Crystal record: KGd2CuS4 (Cmcm)

The starting structure is Materials Project mp-15553.

VASP relaxed the atoms and the lattice in PBE+U, with PBE PAW potentials (S, K_sv, Cu, Gd), a 520 eV cutoff, Gaussian smearing of 0.05 eV, U = 6 eV on Gd f and 6×6×2 k-points along the computed cell's own vectors. The spins are collinear and spin–orbit coupling is left out, so no moment has an orbital part. An atom's moment is the part within a sphere round it, so the atoms' moments needn't add up to the cell's. In a test, a search of spin orders like the one below ended with antiparallel spins for three in four known antiferromagnets, and with parallel ones for seven in eight ferromagnets.

Computing times, on virtual CPUs of a shared Intel Xeon server
Method | k-points | Work | Runs | Total CPU time
PBE+U (VASP) | 6×6×2 | 1 cell of 16 atoms, relaxed | 6 | 46 h
A total includes any relaxation, mostly from another method's geometry, and further runs for band edges, spin states, other properties or references, whose cells and meshes can differ.

The PBE+U formation energy is against the pure elements, each relaxed by the same method. It includes the fitted corrections of Wang et al. (2021) that the Materials Project uses: −0.503 eV for each S. In a test on known compounds, such values lay typically 0.05 eV per atom from measured enthalpies, and over 0.18 in one case of ten. It doesn't show whether the crystal is stable against other compounds.

The crystal is orthorhombic (Cmcm). Its 16-atom cell in JSON:
{"lattice_angstrom": [[2.0023, -6.8407, 0.0], [2.0023, 6.8407, 0.0], [0.0, 0.0, 13.8584]], "species": ["S", "S", "S", "S", "S", "S", "S", "S", "K", "K", "Cu", "Cu", "Gd", "Gd", "Gd", "Gd"], "fractional": [[0.7626, 0.2374, 0.3878], [0.2374, 0.7626, 0.6122], [0.5, 0.5, 0.0], [0.5, 0.5, 0.5], [0.7626, 0.2374, 0.1122], [0.2374, 0.7626, 0.8878], [0.93, 0.07, 0.75], [0.07, 0.93, 0.25], [0.3917, 0.6083, 0.25], [0.6083, 0.3917, 0.75], [0.6628, 0.3372, 0.25], [0.3372, 0.6628, 0.75], [0.8656, 0.1344, 0.9372], [0.1344, 0.8656, 0.0628], [0.1344, 0.8656, 0.4372], [0.8656, 0.1344, 0.5628]]}

Spin moments in μB, in the same order of atoms:
PBE+U: −0.02 0.02 0.00 0.00 0.02 −0.02 0.00 0.00 0.00 0.00 0.00 0.00 6.86 −6.86 6.86 −6.86

Property | Method and value
Net spin moment of the 16-atom cell | PBE+U gives 0.00 μB
Formation energy | PBE+U gives −1.893 eV/atom
Volume | PBE+U gives 23.73 Å³ per atom

In PBE+U the state given has antiparallel spins that cancel, and a gap at the computed k-points. Its spins started with sizes of 7 μB on Gd. The crystal was first relaxed from a start with parallel spins, and two other patterns of signs were then tried at that geometry. The lower lay 2 meV per atom of Gd below the first state, so it was relaxed in its turn and is the one given. The first had parallel spins, with a net moment of 28.00 μB for this cell. So small a difference leaves the true order open. The relaxation kept the symmetry of the atoms and their starting spins. Any distortions of under 0.02 Å were then averaged out.